Sr2FeF6 (Cmce)

The starting structure is that of Sr2CuF6 (Cmce), with Cu replaced by Fe.

VASP relaxed the atoms and the lattice in PBE+U, with PBE PAW potentials (F, Fe_pv, Sr_sv), a 520 eV cutoff, Gaussian smearing of 0.05 eV, U = 5.3 eV on Fe d and 4×4×4 k-points along the computed cell's own vectors. r2SCAN was run once at that geometry, with no U, from the same starting spins. The spins are collinear and spin–orbit coupling is left out, so no moment has an orbital part. An atom's moment is the part within a sphere round it, so the atoms' moments needn't add up to the cell's. In a test, such moments on V to Ni lay typically 0.2 to 0.4 μB from measured ordered moments. In a test, a search of spin orders like the one below ended with antiparallel spins for three in four known antiferromagnets, and with parallel ones for seven in eight ferromagnets.

Computing times, on virtual CPUs of a shared Intel Xeon server
Method | k-points | Work | Runs | Total CPU time
PBE+U (VASP) | 4×4×4 | 1 cell of 18 atoms, relaxed | 3 | 3.4 h
r2SCAN (VASP) | 4×4×4 | 1 cell of 18 atoms, fixed geometry | 1 | 3.4 h
A total includes any relaxation, mostly from another method's geometry, and further runs for band edges, spin states, other properties or references, whose cells and meshes can differ.

A machine-learned potential finds that the relaxed structure, once disturbed, distorts and gains about 8 meV per atom or more. The PBE+U formation energy is against the pure elements, each relaxed by the same method but with no U on Fe. It includes the fitted corrections of Wang et al. (2021) that the Materials Project uses: −0.462 eV for each F and −2.256 eV for each Fe. In a test on known compounds, such values lay typically 0.05 eV per atom from measured enthalpies, and over 0.18 in one case of ten. It doesn't show whether the crystal is stable against other compounds.

Property | Method and value
Net spin moment of the 18-atom cell | PBE+U gives 8.00 μB, r2SCAN gives 8.00 μB
Formation energy | PBE+U gives −3.664 eV/atom
Volume | PBE+U gives 15.89 Å³ per atom

In PBE+U the state given has parallel spins, and a gap at the computed k-points. Its spins started with sizes of 5 μB on Fe. The crystal was first relaxed from a start with parallel spins, and one other pattern of signs was then tried at that geometry. The first state is the one given. The other had antiparallel spins that cancel, and lay within 1 meV per atom of Fe of it, above or below. So small a difference leaves the true order open. The relaxation kept the symmetry of the atoms and their starting spins. Any distortions of under 0.02 Å were then averaged out.

The crystal is orthorhombic, Cmce (No. 64), with a = 16.959 Å, b = 5.810 Å, c = 5.807 Å. These and the sites are of the conventional cell, and the computed one has 18 atoms.

Element | Site | Position | Spin moment in PBE+U (μB) | Spin moment in r2SCAN (μB)
F | 16g | 0.0823, 0.3254, 0.1755 | 0.03 | 0.05
F | 8e | 1/4, 0.2427, 1/4 | 0.00 | 0.00
Fe | 4b | 0, 0, 1/2 | 3.78 | 3.72
Sr | 8d | 0.1636, 0, 0 | 0.00 | 0.00